Relaxed structures: GaB2P2Sb

In GaB2P2Sb, every Ga atom was replaced by Al or In. Each began in the structure of GaB2P2Sb, and the atoms and the lattice relaxed within its symmetry.

GaB2P2Sb (P3m1), relaxed in vdW-DF3-opt2 (Quantum ESPRESSO):
{"group": "P3m1", "cell": {"a": 3.6, "c": 8.921}, "sites": [["B", "1b", "1/3", "2/3", 0.6765], ["B", "1c", "2/3", "1/3", 0.3293], ["Ga", "1a", 0, 0, 0.9994], ["P", "1a", 0, 0, 0.2633], ["P", "1b", "1/3", "2/3", 0.8955], ["Sb", "1c", "2/3", "1/3", 0.586]]}

GaB2P2Sb (P3m1), relaxed in LDA (CP2K):
{"group": "P3m1", "cell": {"a": 3.558, "c": 8.818}, "sites": [["B", "1b", "1/3", "2/3", 0.676], ["B", "1c", "2/3", "1/3", 0.3294], ["Ga", "1a", 0, 0, 0.9997], ["P", "1a", 0, 0, 0.2637], ["P", "1b", "1/3", "2/3", 0.8953], ["Sb", "1c", "2/3", "1/3", 0.5859]]}

AlB2P2Sb (P3m1), relaxed in vdW-DF3-opt2 (Quantum ESPRESSO):
{"group": "P3m1", "cell": {"a": 3.604, "c": 8.981}, "sites": [["Al", "1a", 0, 0, 0.9997], ["B", "1b", "1/3", "2/3", 0.6751], ["B", "1c", "2/3", "1/3", 0.3309], ["P", "1a", 0, 0, 0.2646], ["P", "1b", "1/3", "2/3", 0.8942], ["Sb", "1c", "2/3", "1/3", 0.5855]]}

InB2P2Sb (P3m1), relaxed in vdW-DF3-opt2 (Quantum ESPRESSO):
{"group": "P3m1", "cell": {"a": 3.682, "c": 9.337}, "sites": [["B", "1b", "1/3", "2/3", 0.6678], ["B", "1c", "2/3", "1/3", 0.3389], ["In", "1a", 0, 0, 0.0056], ["P", "1a", 0, 0, 0.2778], ["P", "1b", "1/3", "2/3", 0.8761], ["Sb", "1c", "2/3", "1/3", 0.5839]]}

InB2P2Sb (P3m1), relaxed in LDA (CP2K):
{"group": "P3m1", "cell": {"a": 3.63, "c": 9.233}, "sites": [["B", "1b", "1/3", "2/3", 0.6675], ["B", "1c", "2/3", "1/3", 0.3387], ["In", "1a", 0, 0, 0.0064], ["P", "1a", 0, 0, 0.2782], ["P", "1b", "1/3", "2/3", 0.8758], ["Sb", "1c", "2/3", "1/3", 0.5835]]}

InB2P2Sb (P3m1), held on the lattice of GaB2P2Sb, relaxed in vdW-DF3-opt2 (Quantum ESPRESSO):
{"group": "P3m1", "cell": {"a": 3.601, "c": 8.919}, "sites": [["B", "1b", "1/3", "2/3", 0.6651], ["B", "1c", "2/3", "1/3", 0.3354], ["In", "1a", 0, 0, 0.0087], ["P", "1a", 0, 0, 0.2808], ["P", "1b", "1/3", "2/3", 0.8768], ["Sb", "1c", "2/3", "1/3", 0.5831]]}

InB2P2Sb (P3m1), held on the lattice of GaB2P2Sb, relaxed in LDA (CP2K):
{"group": "P3m1", "cell": {"a": 3.559, "c": 8.815}, "sites": [["B", "1b", "1/3", "2/3", 0.6646], ["B", "1c", "2/3", "1/3", 0.3354], ["In", "1a", 0, 0, 0.0091], ["P", "1a", 0, 0, 0.2814], ["P", "1b", "1/3", "2/3", 0.8766], ["Sb", "1c", "2/3", "1/3", 0.5829]]}
